Orthorhombic CoNi5Cu2Al8 from first principles

CoNi5Cu2Al8 was derived from IrNi5Cu2Al8 (Cmmm; itself made from NiAl by substitution) by replacing Ir by Co.

How was it computed?
VASP relaxed the cell in PBEsol, with PBE PAW potentials (Al, Co, Ni, Cu), a 500 eV cutoff, Gaussian smearing of 0.1 eV. A copy was also relaxed with the machine-learned potential PET-OMat-S.

Computing times, on virtual CPUs of a shared server
Method | k-points | One run
PBEsol (VASP) | 7×7×4 | 2.6 min on 4 CPUs
SCAN (VASP) | 7×7×4 | 8.7 min on 6 CPUs
PET-OMat-S | n/a | under 1 s on 1 CPU
One run is the wall time to compute the 16-atom cell from scratch, at fixed geometry with those k-points, plus any analysis of its bands, orbitals and charges, which differs between methods.

The density of states is a broadened average over interpolated bands, and can be 20% or more from the value at the Fermi level itself. The properties listed below are for a state with no moment on Co or Ni.

Where are the atoms?
Orthorhombic, Cmmm (No. 65), with a = 5.756 Å, b = 8.143 Å, c = 8.149 Å
Al 8o (0.250, 0, 0.252), 4f (1/4, 1/4, 1/2), 4e (1/4, 1/4, 0)
Ni 2b (0, 1/2, 0), 8n (0, 0.248, 0.251)
Cu 2a (0, 0, 0), 2c (0, 1/2, 1/2)
Co 2d (0, 0, 1/2)

What is known of its stability?
At 0 K, PET-OMat-S finds no imaginary vibration in a supercell of 64 atoms.

What does the calculation predict?
Property | PBEsol | PET-OMat-S
Formation energy (eV/atom) | −0.559 | −0.537
Volume per atom (Å³) | 11.94 | 12.23
Bulk modulus (GPa) | n/a | 150
Density of states within 0.4 eV of E_F (states/eV per atom) | 0.40 | n/a

It has no band gap in PBEsol.